Relaxed structures: Fe6CoSi

In Fe6CoSi, one Si atom in 4 was replaced by Al or Sb. All runs used one cell of 32 atoms, in which the atoms and the lattice relaxed.

Al substituting for Si in Fe6CoSi (P4/mmm), 1 in 4, spin-polarized, relaxed in PBEsol:
{"group": "I4/mmm", "cell": {"a": 7.889, "c": 11.18}, "sites": [["Al", "2a", 0, 0, 0], ["Co", "8f", 0.25, 0.25, 0.25], ["Fe", "4d", 0, 0.5, 0.25], ["Fe", "4e", 0, 0, 0.2494], ["Fe", "8h", 0.2495, 0.2495, 0], ["Fe", "16n", 0, 0.2494, 0.3751], ["Fe", "16n", 0, 0.2535, 0.1269], ["Si", "2b", 0, 0, 0.5], ["Si", "4c", 0, 0.5, 0]]}

Al substituting for Si in Fe6CoSi (P4/mmm), 1 in 4, spin-polarized, relaxed in r2SCAN:
{"group": "I4/mmm", "cell": {"a": 8.074, "c": 11.377}, "sites": [["Al", "2b", 0, 0, 0.5], ["Co", "8f", 0.25, 0.25, 0.25], ["Fe", "4d", 0, 0.5, 0.25], ["Fe", "4e", 0, 0, 0.25], ["Fe", "8h", 0.2498, 0.2498, 0], ["Fe", "16n", 0, 0.2498, 0.1273], ["Fe", "16n", 0, 0.2524, 0.3712], ["Si", "2a", 0, 0, 0], ["Si", "4c", 0, 0.5, 0]]}

Sb substituting for Si in Fe6CoSi (P4/mmm), 1 in 4, spin-polarized, relaxed in PBEsol:
{"group": "I4/mmm", "cell": {"a": 7.954, "c": 11.197}, "sites": [["Co", "8f", 0.25, 0.25, 0.25], ["Fe", "4d", 0, 0.5, 0.25], ["Fe", "4e", 0, 0, 0.2484], ["Fe", "8h", 0.2473, 0.2473, 0], ["Fe", "16n", 0, 0.2488, 0.1248], ["Fe", "16n", 0, 0.2589, 0.3712], ["Sb", "2b", 0, 0, 0.5], ["Si", "2a", 0, 0, 0], ["Si", "4c", 0, 0.5, 0]]}

Sb substituting for Si in Fe6CoSi (P4/mmm), 1 in 4, spin-polarized, relaxed in r2SCAN:
{"group": "I4/mmm", "cell": {"a": 8.011, "c": 11.702}, "sites": [["Co", "8f", 0.25, 0.25, 0.25], ["Fe", "4d", 0, 0.5, 0.25], ["Fe", "4e", 0, 0, 0.2517], ["Fe", "8h", 0.2478, 0.2478, 0.5], ["Fe", "16n", 0, 0.249, 0.373], ["Fe", "16n", 0, 0.2582, 0.1317], ["Sb", "2a", 0, 0, 0], ["Si", "2b", 0, 0, 0.5], ["Si", "4c", 0, 0.5, 0]]}
